ZrTiNb2N4 (Pmmm)

ZrTiNb2N4 was derived from ZrTiV2N4 (Pmmm; itself made from ZrN by substitution) by replacing V by Nb.

The geometry is from r2SCAN (our DFT code, 500 eV cutoff) under symmetry constraints. Single-point runs followed with the hybrid HSE06 (our DFT code). Values from PBEsol (our DFT code) and the machine-learned potential SevenNet-l3i5 follow a separate relaxation.

Computing times, on virtual CPUs of a shared AMD EPYC server
Method | k-points | One run
r2SCAN (our DFT code) | 13×9×6 | 55 s on 1 CPU
r2SCAN (VASP) | 13×9×6 | not given
PBEsol (our DFT code) | 13×9×6 | 36 s on 1 CPU
MVS (VASP) | 13×9×6 | not given
r2SCAN (our DFT code, second run) | 13×9×6 | 36 s on 1 CPU
HSEsol (our DFT code) | 7×5×4 | 42 s on 2 CPUs
HSE06 (our DFT code) | 11×7×5 | 62 s on 4 CPUs
SevenNet-l3i5 | n/a | under 1 s on 1 CPU
One run is the wall time to compute the 8-atom cell from scratch, at fixed geometry with those k-points, plus any analysis of its bands, orbitals and charges, which differs between methods.

A machine-learned potential finds that this structure, once disturbed, distorts and gains at least 10 meV per atom. HSE06 tends to make a metal's bands too wide and its moments too large, so a GGA is often nearer to measurement. The density of states is a broadened average over interpolated bands, and can be 20% or more from the value at the Fermi level itself.

The crystal is orthorhombic (Pmmm). Its primitive cell in extended XYZ format, in Å:
8
Lattice="3.1216 0 0 0 4.4252 0 0 0 6.2348" pbc="T T T"
N 0 0 4.589
N 1.561 2.213 3.117
N 0 0 1.646
N 1.561 2.213 0
Ti 1.561 0 3.117
Nb 0 2.213 4.616
Nb 0 2.213 1.619
Zr 1.561 0 0

Formation energy (eV/atom): r2SCAN gives −1.513, PBEsol gives −1.534, SevenNet-l3i5 gives −1.324
Volume per atom (Å³): r2SCAN gives 10.77, PBEsol gives 10.53, SevenNet-l3i5 gives 10.93
Bulk modulus (GPa): PBEsol gives 305, SevenNet-l3i5 gives 276
Density of states at E_F (states/eV per atom): r2SCAN gives 0.45, HSE06 gives 0.38, PBEsol gives 0.46
Shear modulus (GPa): PBEsol gives 163, SevenNet-l3i5 gives 93
Debye temperature from elasticity (K): PBEsol gives 704, SevenNet-l3i5 gives 542
Highest phonon at Γ (cm⁻¹): PBEsol gives 594, SevenNet-l3i5 gives 550

It has no band gap in r2SCAN, and the states at the Fermi level are mainly Nb d and Ti d. It has none in HSE06 either.

At 0 K, PBEsol finds no imaginary vibration at the zone centre.